Relaxed structures: Y8Zn2In

Films of Y8Zn2In with (110) faces were cut to different thicknesses. Each has the bulk's composition, and bare surfaces. Indices refer to the conventional cell of the ordered crystal (C2/m). The in-plane lattice was held at the bulk's, and all atoms relaxed.

The (110) surface of Y8Zn2In (C2/m), 4.8 Å film, relaxed in r2SCAN:
11
Lattice="8.3121 0.0073 0 -3.8898 7.6029 0 0 0 17.1744" pbc="T T F"
Y -0.835 7.467 6.555
Y 3.915 6.68 7
Y -1.801 4.202 7.585
Zn 1.087 5.575 7.613
Y 2.918 3.053 8.219
In 0.002 1.788 8.587
Y 5.397 0.53 8.955
Zn 3.338 5.61 9.561
Y -2.085 6.976 9.589
Y 0.511 4.505 10.174
Y 5.26 3.719 10.62

The (110) surface of Y8Zn2In (C2/m), 4.8 Å film, relaxed in PBEsol:
11
Lattice="8.1954 0.0001 0 -3.8417 7.446 0 0 0 17.1744" pbc="T T F"
Y -0.905 7.349 6.593
Y 3.85 6.514 7.032
Y -1.803 4.125 7.567
Zn 1.023 5.414 7.554
Y 2.904 3.011 8.255
In 0 1.75 8.587
Y 5.291 0.489 8.919
Zn 3.33 5.532 9.62
Y -2.039 6.821 9.607
Y 0.504 4.432 10.142
Y 5.259 3.597 10.581

The (110) surface of Y8Zn2In (C2/m), 9.6 Å film, relaxed in r2SCAN:
22
Lattice="8.3121 0.0073 0 -3.8898 7.6029 0 0 0 21.9698" pbc="T T F"
Y -0.758 7.58 6.489
Y 3.776 6.615 7.071
Y -1.599 4.034 7.308
Zn 1.024 5.619 7.536
Y 2.968 3.261 8.188
In 0.13 1.764 8.677
Y 5.334 0.53 9.118
Y -2.118 6.768 9.337
Zn 3.319 5.742 9.978
Y 0.489 4.665 10.28
Y 5.483 3.677 10.646
Y 2.833 1.693 11.324
Y 7.827 0.705 11.69
Zn 1.108 7.23 11.992
Y -1.767 6.198 12.633
Y 2.983 4.84 12.852
In -0.125 3.599 13.293
Y 5.349 2.109 13.781
Zn 3.403 7.353 14.434
Y 1.604 1.329 14.662
Y 0.651 6.358 14.899
Y 5.185 5.392 15.481

The (110) surface of Y8Zn2In (C2/m), 9.6 Å film, relaxed in PBEsol:
22
Lattice="8.1954 0.0001 0 -3.8417 7.446 0 0 0 21.9698" pbc="T T F"
Y -0.921 7.425 6.567
Y 3.709 6.424 7.136
Y -1.696 3.963 7.365
Zn 0.921 5.449 7.603
Y 2.944 3.185 8.254
In 0.141 1.716 8.606
Y 5.235 0.53 9.091
Y -2.096 6.62 9.398
Zn 3.23 5.658 10.026
Y 0.473 4.497 10.335
Y 5.375 3.59 10.65
Y 2.82 1.66 11.32
Y 7.722 0.753 11.635
Zn 1.124 7.037 11.944
Y -1.745 6.076 12.571
Y 2.96 4.719 12.879
In -0.141 3.533 13.364
Y 5.252 2.064 13.716
Zn 3.433 7.246 14.367
Y 1.696 1.287 14.605
Y 0.645 6.272 14.834
Y 5.275 5.27 15.403
